Relaxed structures: Nb2Ru3Al

In Nb2Ru3Al, every Nb atom was replaced by Ti, Mo or Ta. Each began in the structure of Nb2Ru3Al, and the atoms and the lattice relaxed within its symmetry.

Nb2Ru3Al (Cmmm), relaxed in PBEsol (our DFT code):
{"group": "Cmmm", "cell": {"a": 4.337, "b": 13.14, "c": 3.099}, "sites": [["Al", "2a", 0, 0, 0], ["Nb", "4i", 0, 0.3361, 0], ["Ru", "2c", 0, 0.5, 0.5], ["Ru", "4j", 0, 0.1636, 0.5]]}

Nb2Ru3Al (Cmmm), relaxed in optB88-vdW (VASP):
{"group": "Cmmm", "cell": {"a": 4.389, "b": 13.311, "c": 3.132}, "sites": [["Al", "2a", 0, 0, 0], ["Nb", "4i", 0, 0.3359, 0], ["Ru", "2c", 0, 0.5, 0.5], ["Ru", "4j", 0, 0.1626, 0.5]]}

Nb2Ru3Al (Cmmm), relaxed in OFR2 (VASP):
{"group": "Cmmm", "cell": {"a": 4.346, "b": 13.148, "c": 3.102}, "sites": [["Al", "2a", 0, 0, 0], ["Nb", "4i", 0, 0.3362, 0], ["Ru", "2c", 0, 0.5, 0.5], ["Ru", "4j", 0, 0.1636, 0.5]]}

Nb2Ru3Al (Cmmm), relaxed in r2SCAN+SOC (our DFT code):
{"group": "Cmmm", "cell": {"a": 4.367, "b": 13.202, "c": 3.112}, "sites": [["Al", "2a", 0, 0, 0], ["Nb", "4i", 0, 0.3364, 0], ["Ru", "2c", 0, 0.5, 0.5], ["Ru", "4j", 0, 0.1636, 0.5]]}

Nb2Ru3Al (Cmmm), relaxed in HSE06 (our DFT code):
{"group": "Cmmm", "cell": {"a": 4.347, "b": 13.141, "c": 3.097}, "sites": [["Al", "2a", 0, 0, 0], ["Nb", "4i", 0, 0.3364, 0], ["Ru", "2c", 0, 0.5, 0.5], ["Ru", "4j", 0, 0.1645, 0.5]]}

Ti2Ru3Al (Cmmm), relaxed in r2SCAN (our DFT code):
{"group": "Cmmm", "cell": {"a": 4.28, "b": 12.862, "c": 3.055}, "sites": [["Al", "2a", 0, 0, 0], ["Ru", "2c", 0, 0.5, 0.5], ["Ru", "4j", 0, 0.1678, 0.5], ["Ti", "4i", 0, 0.3369, 0]]}

Ti2Ru3Al (Cmmm), relaxed in PBEsol (our DFT code):
{"group": "Cmmm", "cell": {"a": 4.256, "b": 12.8, "c": 3.04}, "sites": [["Al", "2a", 0, 0, 0], ["Ru", "2c", 0, 0.5, 0.5], ["Ru", "4j", 0, 0.168, 0.5], ["Ti", "4i", 0, 0.3368, 0]]}

Ti2Ru3Al (Cmmm), relaxed in r2SCAN+SOC (our DFT code):
{"group": "Cmmm", "cell": {"a": 4.28, "b": 12.861, "c": 3.055}, "sites": [["Al", "2a", 0, 0, 0], ["Ru", "2c", 0, 0.5, 0.5], ["Ru", "4j", 0, 0.1677, 0.5], ["Ti", "4i", 0, 0.3369, 0]]}

Ti2Ru3Al (Cmmm), relaxed in HSE06 (our DFT code):
{"group": "Cmmm", "cell": {"a": 4.266, "b": 12.829, "c": 3.035}, "sites": [["Al", "2a", 0, 0, 0], ["Ru", "2c", 0, 0.5, 0.5], ["Ru", "4j", 0, 0.1679, 0.5], ["Ti", "4i", 0, 0.3367, 0]]}

Mo2Ru3Al (Cmmm), unstable to distortion according to a learned potential, relaxed in PBEsol (our DFT code):
{"group": "Cmmm", "cell": {"a": 4.282, "b": 13.274, "c": 2.953}, "sites": [["Al", "2a", 0, 0, 0], ["Mo", "4i", 0, 0.3249, 0], ["Ru", "2c", 0, 0.5, 0.5], ["Ru", "4j", 0, 0.1535, 0.5]]}

Mo2Ru3Al (Cmmm), unstable to distortion according to a learned potential, relaxed in r2SCAN+SOC (our DFT code):
{"group": "Cmmm", "cell": {"a": 4.288, "b": 13.311, "c": 2.982}, "sites": [["Al", "2a", 0, 0, 0], ["Mo", "4i", 0, 0.3266, 0], ["Ru", "2c", 0, 0.5, 0.5], ["Ru", "4j", 0, 0.1541, 0.5]]}

Mo2Ru3Al (Cmmm), unstable to distortion according to a learned potential, relaxed in HSE06 (our DFT code):
{"group": "Cmmm", "cell": {"a": 4.242, "b": 13.246, "c": 2.98}, "sites": [["Al", "2a", 0, 0, 0], ["Mo", "4i", 0, 0.3279, 0], ["Ru", "2c", 0, 0.5, 0.5], ["Ru", "4j", 0, 0.1544, 0.5]]}

Ta2Ru3Al (Cmmm), relaxed in PBEsol (our DFT code):
{"group": "Cmmm", "cell": {"a": 4.349, "b": 13.104, "c": 3.101}, "sites": [["Al", "2a", 0, 0, 0], ["Ru", "2c", 0, 0.5, 0.5], ["Ru", "4j", 0, 0.1643, 0.5], ["Ta", "4i", 0, 0.3359, 0]]}

Ta2Ru3Al (Cmmm), relaxed in optB88-vdW (VASP):
{"group": "Cmmm", "cell": {"a": 4.391, "b": 13.232, "c": 3.133}, "sites": [["Al", "2a", 0, 0, 0], ["Ru", "2c", 0, 0.5, 0.5], ["Ru", "4j", 0, 0.1641, 0.5], ["Ta", "4i", 0, 0.3359, 0]]}

Ta2Ru3Al (Cmmm), relaxed in OFR2 (VASP):
{"group": "Cmmm", "cell": {"a": 4.358, "b": 13.123, "c": 3.101}, "sites": [["Al", "2a", 0, 0, 0], ["Ru", "2c", 0, 0.5, 0.5], ["Ru", "4j", 0, 0.1642, 0.5], ["Ta", "4i", 0, 0.336, 0]]}

Ta2Ru3Al (Cmmm), relaxed in r2SCAN+SOC (our DFT code):
{"group": "Cmmm", "cell": {"a": 4.372, "b": 13.154, "c": 3.109}, "sites": [["Al", "2a", 0, 0, 0], ["Ru", "2c", 0, 0.5, 0.5], ["Ru", "4j", 0, 0.1645, 0.5], ["Ta", "4i", 0, 0.3361, 0]]}

Ta2Ru3Al (Cmmm), relaxed in HSE06 (our DFT code):
{"group": "Cmmm", "cell": {"a": 4.355, "b": 13.145, "c": 3.095}, "sites": [["Al", "2a", 0, 0, 0], ["Ru", "2c", 0, 0.5, 0.5], ["Ru", "4j", 0, 0.1643, 0.5], ["Ta", "4i", 0, 0.3359, 0]]}

Mo2Ru3Al (Cmmm), held on the lattice of Nb2Ru3Al, relaxed in r2SCAN (our DFT code):
{"group": "Cmmm", "cell": {"a": 4.367, "b": 13.2, "c": 3.113}, "sites": [["Al", "2a", 0, 0, 0], ["Mo", "4i", 0, 0.3277, 0], ["Ru", "2c", 0, 0.5, 0.5], ["Ru", "4j", 0, 0.1557, 0.5]]}

Mo2Ru3Al (Cmmm), held on the lattice of Nb2Ru3Al, relaxed in PBEsol (our DFT code):
{"group": "Cmmm", "cell": {"a": 4.337, "b": 13.139, "c": 3.099}, "sites": [["Al", "2a", 0, 0, 0], ["Mo", "4i", 0, 0.3265, 0], ["Ru", "2c", 0, 0.5, 0.5], ["Ru", "4j", 0, 0.1554, 0.5]]}

Mo2Ru3Al (Cmmm), held on the lattice of Nb2Ru3Al, relaxed in r2SCAN+SOC (our DFT code):
{"group": "Cmmm", "cell": {"a": 4.367, "b": 13.203, "c": 3.112}, "sites": [["Al", "2a", 0, 0, 0], ["Mo", "4i", 0, 0.3277, 0], ["Ru", "2c", 0, 0.5, 0.5], ["Ru", "4j", 0, 0.1557, 0.5]]}

Mo2Ru3Al (Cmmm), held on the lattice of Nb2Ru3Al, relaxed in HSE06 (our DFT code):
{"group": "Cmmm", "cell": {"a": 4.347, "b": 13.14, "c": 3.098}, "sites": [["Al", "2a", 0, 0, 0], ["Mo", "4i", 0, 0.3284, 0], ["Ru", "2c", 0, 0.5, 0.5], ["Ru", "4j", 0, 0.1558, 0.5]]}
